Relaxed structures: Hf2NbC3

In Hf2NbC3, every Nb atom was replaced by Mo or W. Each began in the structure of Hf2NbC3, and the atoms and the lattice relaxed within its symmetry.

Hf2NbC3 (P-3m1), relaxed in BLYP (VASP):
{"group": "P-3m1", "cell": {"a": 3.287, "c": 8.055}, "sites": [["C", "1b", 0, 0, 0.5], ["C", "2d", "1/3", "2/3", 0.8378], ["Hf", "2d", "1/3", "2/3", 0.3312], ["Nb", "1a", 0, 0, 0]]}

Hf2MoC3 (P-3m1), relaxed in PBEsol (our DFT code):
{"group": "P-3m1", "cell": {"a": 3.189, "c": 7.79}, "sites": [["C", "1b", 0, 0, 0.5], ["C", "2d", "1/3", "2/3", 0.8444], ["Hf", "2d", "1/3", "2/3", 0.3265], ["Mo", "1a", 0, 0, 0]]}

Hf2WC3 (P-3m1), relaxed in PBEsol (our DFT code):
{"group": "P-3m1", "cell": {"a": 3.188, "c": 7.797}, "sites": [["C", "1b", 0, 0, 0.5], ["C", "2d", "1/3", "2/3", 0.8455], ["Hf", "2d", "1/3", "2/3", 0.3273], ["W", "1a", 0, 0, 0]]}

Hf2WC3 (P-3m1), relaxed in BLYP (VASP):
{"group": "P-3m1", "cell": {"a": 3.254, "c": 7.945}, "sites": [["C", "1b", 0, 0, 0.5], ["C", "2d", "1/3", "2/3", 0.8445], ["Hf", "2d", "1/3", "2/3", 0.3272], ["W", "1a", 0, 0, 0]]}
